Monoclinic W3TaSi8 from first principles

This crystal was built from W3MoSi8 (P2/m; itself made from WSi2 by substitution) by replacing Mo by Ta.

How was it computed?
r2SCAN: meta-GGA DFT (VASP), gave the structure
PBEsol: plane-wave DFT (GPAW), relaxed for itself
PET-OMAD-S: machine-learned potential, relaxed for itself

Computing times, on virtual CPUs of a shared server
Method | k-points | One run
r2SCAN (VASP) | 7×7×4 | not given
r2SCAN (GPAW) | 7×7×4 | 5.5 min on 8 CPUs
PBEsol (GPAW) | 7×7×4 | 2.3 min on 6 CPUs
MS2 (GPAW) | 7×7×4 | 5.1 min on 8 CPUs
PET-OMAD-S | n/a | under 1 s on 1 CPU
One run is the wall time to compute the 12-atom cell from scratch, at fixed geometry with those k-points, plus any analysis of its bands, orbitals and charges, which differs between methods.

The density of states is a broadened average over interpolated bands, and can be 20% or more from the value at the Fermi level itself.

What does the calculation predict?
Property | r2SCAN | PBEsol | PET-OMAD-S
Formation energy (eV/atom) | −0.314 | −0.453 | −0.453
Volume per atom (Å³) | 13.68 | 13.65 | 13.61
Bulk modulus (GPa) | n/a | n/a | 205
Density of states within 0.4 eV of E_F (states/eV per atom) | 0.21 | 0.23 | n/a

It has no band gap in r2SCAN, and the states at the Fermi level are mainly W d and Ta d.

What is known of its stability?
At 0 K, PET-OMAD-S finds no imaginary vibration in a supercell of 48 atoms.

Where are the atoms?
{"space_group": "P2/m (No. 10)", "abc_angstrom": [4.555, 4.561, 7.901], "angles": [90, 90.13, 90], "sites": [["Si", "2m", 0.2496, 0, 0.5835], ["Si", "2m", 0.7486, 0, 0.0825], ["Si", "2n", 0.5005, 0.5, 0.3318], ["Si", "2n", 0.0019, 0.5, 0.1661], ["Ta", "1f", 0, 0.5, 0.5], ["W", "2m", 0.2493, 0, 0.2481], ["W", "1e", 0.5, 0.5, 0]]}